Relaxed structures: LaHf2Zn3In6

In LaHf2Zn3In6, every Zn atom was replaced by Cu, Cd or Hg. Each began in the structure of LaHf2Zn3In6, and the atoms and the lattice relaxed within its symmetry.

LaHf2Zn3In6 (C2/m), relaxed in r2SCAN+SOC (our DFT code):
{"group": "C2/m", "cell": {"a": 10.842, "b": 6.236, "c": 7.575, "beta": 90.09}, "sites": [["Hf", "4i", 0.163, 0.5, 0.3159], ["In", "4e", 0.25, 0.25, 0], ["In", "8j", 0.0893, 0.2555, 0.6534], ["La", "2a", 0, 0, 0], ["Zn", "2b", 0, 0.5, 0], ["Zn", "4i", 0.1726, 0, 0.3478]]}

LaHf2Zn3In6 (C2/m), relaxed in AM05 (SIESTA):
{"group": "C2/m", "cell": {"a": 10.73, "b": 6.171, "c": 7.511, "beta": 90.15}, "sites": [["Hf", "4i", 0.1634, 0.5, 0.318], ["In", "4e", 0.25, 0.25, 0], ["In", "8j", 0.0887, 0.2547, 0.6551], ["La", "2a", 0, 0, 0], ["Zn", "2b", 0, 0.5, 0], ["Zn", "4i", 0.1716, 0, 0.3461]]}

LaHf2Cu3In6 (C2/m), unstable to distortion according to a learned potential, relaxed in PBEsol (our DFT code):
{"group": "C2/m", "cell": {"a": 10.622, "b": 6.114, "c": 7.466, "beta": 90.19}, "sites": [["Cu", "2b", 0, 0.5, 0], ["Cu", "4i", 0.1779, 0, 0.3561], ["Hf", "4i", 0.1625, 0.5, 0.318], ["In", "4e", 0.25, 0.25, 0], ["In", "8j", 0.0905, 0.2537, 0.6536], ["La", "2a", 0, 0, 0]]}

LaHf2Cu3In6 (C2/m), unstable to distortion according to a learned potential, relaxed in SOGGA (VASP):
{"group": "C2/m", "cell": {"a": 10.572, "b": 6.087, "c": 7.439, "beta": 90.16}, "sites": [["Cu", "2b", 0, 0.5, 0], ["Cu", "4i", 0.1765, 0, 0.3542], ["Hf", "4i", 0.1628, 0.5, 0.3188], ["In", "4e", 0.25, 0.25, 0], ["In", "8j", 0.0903, 0.2536, 0.654], ["La", "2a", 0, 0, 0]]}

LaHf2Cu3In6 (C2/m), unstable to distortion according to a learned potential, relaxed in HSE06 (our DFT code):
{"group": "C2/m", "cell": {"a": 10.744, "b": 6.217, "c": 7.56, "beta": 90.29}, "sites": [["Cu", "2b", 0, 0.5, 0], ["Cu", "4i", 0.1776, 0, 0.6445], ["Hf", "4i", 0.1641, 0.5, 0.6817], ["In", "4e", 0.25, 0.25, 0], ["In", "8j", 0.0897, 0.2549, 0.3465], ["La", "2a", 0, 0, 0]]}

LaHf2Cd3In6 (C2/m), relaxed in PBEsol (our DFT code):
{"group": "C2/m", "cell": {"a": 10.918, "b": 6.367, "c": 7.697, "beta": 91.34}, "sites": [["Cd", "2b", 0, 0.5, 0], ["Cd", "4i", 0.1704, 0, 0.6563], ["Hf", "4i", 0.1661, 0.5, 0.6827], ["In", "4e", 0.25, 0.25, 0], ["In", "8j", 0.0861, 0.2573, 0.3447], ["La", "2a", 0, 0, 0]]}

LaHf2Cd3In6 (C2/m), relaxed in SOGGA (VASP):
{"group": "C2/m", "cell": {"a": 10.867, "b": 6.337, "c": 7.665, "beta": 91.2}, "sites": [["Cd", "2b", 0, 0.5, 0], ["Cd", "4i", 0.1703, 0, 0.6566], ["Hf", "4i", 0.1662, 0.5, 0.6818], ["In", "4e", 0.25, 0.25, 0], ["In", "8j", 0.0859, 0.257, 0.344], ["La", "2a", 0, 0, 0]]}

LaHf2Cd3In6 (C2/m), relaxed in HSE06 (our DFT code):
{"group": "C2/m", "cell": {"a": 11.045, "b": 6.441, "c": 7.779, "beta": 91.38}, "sites": [["Cd", "2b", 0, 0.5, 0], ["Cd", "4i", 0.1705, 0, 0.656], ["Hf", "4i", 0.1661, 0.5, 0.6832], ["In", "4e", 0.25, 0.25, 0], ["In", "8j", 0.0858, 0.2579, 0.3451], ["La", "2a", 0, 0, 0]]}

LaHf2Hg3In6 (C2/m), relaxed in PBEsol (our DFT code):
{"group": "C2/m", "cell": {"a": 10.958, "b": 6.372, "c": 7.706, "beta": 91.26}, "sites": [["Hf", "4i", 0.1657, 0.5, 0.6857], ["Hg", "2b", 0, 0.5, 0], ["Hg", "4i", 0.1691, 0, 0.6575], ["In", "4e", 0.25, 0.25, 0], ["In", "8j", 0.0878, 0.2576, 0.3459], ["La", "2a", 0, 0, 0]]}

LaHf2Hg3In6 (C2/m), relaxed in SOGGA (VASP):
{"group": "C2/m", "cell": {"a": 10.897, "b": 6.338, "c": 7.675, "beta": 91.11}, "sites": [["Hf", "4i", 0.1657, 0.5, 0.6843], ["Hg", "2b", 0, 0.5, 0], ["Hg", "4i", 0.1695, 0, 0.6573], ["In", "4e", 0.25, 0.25, 0], ["In", "8j", 0.0873, 0.257, 0.3451], ["La", "2a", 0, 0, 0]]}

LaHf2Hg3In6 (C2/m), relaxed in r2SCAN+SOC (our DFT code):
{"group": "C2/m", "cell": {"a": 11.066, "b": 6.425, "c": 7.749, "beta": 91.27}, "sites": [["Hf", "4i", 0.1654, 0.5, 0.6879], ["Hg", "2b", 0, 0.5, 0], ["Hg", "4i", 0.1694, 0, 0.6564], ["In", "4e", 0.25, 0.25, 0], ["In", "8j", 0.0888, 0.2586, 0.3477], ["La", "2a", 0, 0, 0]]}

LaHf2Hg3In6 (C2/m), relaxed in HSE06 (our DFT code):
{"group": "C2/m", "cell": {"a": 11.079, "b": 6.438, "c": 7.781, "beta": 91.21}, "sites": [["Hf", "4i", 0.1656, 0.5, 0.6864], ["Hg", "2b", 0, 0.5, 0], ["Hg", "4i", 0.1696, 0, 0.6567], ["In", "4e", 0.25, 0.25, 0], ["In", "8j", 0.0876, 0.2581, 0.3464], ["La", "2a", 0, 0, 0]]}

LaHf2Hg3In6 (C2/m), relaxed in AM05 (SIESTA):
{"group": "C2/m", "cell": {"a": 10.904, "b": 6.328, "c": 7.677, "beta": 90.97}, "sites": [["Hf", "4i", 0.1656, 0.5, 0.6841], ["Hg", "2b", 0, 0.5, 0], ["Hg", "4i", 0.1693, 0, 0.6581], ["In", "4e", 0.25, 0.25, 0], ["In", "8j", 0.0875, 0.2566, 0.3451], ["La", "2a", 0, 0, 0]]}

LaHf2Cd3In6 (C2/m), held on the lattice of LaHf2Zn3In6, relaxed in r2SCAN (our DFT code):
{"group": "C2/m", "cell": {"a": 10.845, "b": 6.239, "c": 7.578, "beta": 90.08}, "sites": [["Cd", "2b", 0, 0.5, 0], ["Cd", "4i", 0.1706, 0, 0.3442], ["Hf", "4i", 0.166, 0.5, 0.3192], ["In", "4e", 0.25, 0.25, 0], ["In", "8j", 0.086, 0.2565, 0.6562], ["La", "2a", 0, 0, 0]]}

LaHf2Cd3In6 (C2/m), held on the lattice of LaHf2Zn3In6, relaxed in PBEsol (our DFT code):
{"group": "C2/m", "cell": {"a": 10.743, "b": 6.18, "c": 7.522, "beta": 90.07}, "sites": [["Cd", "2b", 0, 0.5, 0], ["Cd", "4i", 0.1704, 0, 0.3437], ["Hf", "4i", 0.1661, 0.5, 0.3198], ["In", "4e", 0.25, 0.25, 0], ["In", "8j", 0.0858, 0.2559, 0.657], ["La", "2a", 0, 0, 0]]}

LaHf2Cd3In6 (C2/m), held on the lattice of LaHf2Zn3In6, relaxed in SOGGA (VASP):
{"group": "C2/m", "cell": {"a": 10.694, "b": 6.153, "c": 7.492, "beta": 90.1}, "sites": [["Cd", "2b", 0, 0.5, 0], ["Cd", "4i", 0.1703, 0, 0.3433], ["Hf", "4i", 0.1661, 0.5, 0.3206], ["In", "4e", 0.25, 0.25, 0], ["In", "8j", 0.0857, 0.2557, 0.6574], ["La", "2a", 0, 0, 0]]}

LaHf2Cd3In6 (C2/m), held on the lattice of LaHf2Zn3In6, relaxed in HSE06 (our DFT code):
{"group": "C2/m", "cell": {"a": 10.868, "b": 6.261, "c": 7.604, "beta": 90.1}, "sites": [["Cd", "2b", 0, 0.5, 0], ["Cd", "4i", 0.1704, 0, 0.6562], ["Hf", "4i", 0.166, 0.5, 0.6804], ["In", "4e", 0.25, 0.25, 0], ["In", "8j", 0.0858, 0.2564, 0.3434], ["La", "2a", 0, 0, 0]]}
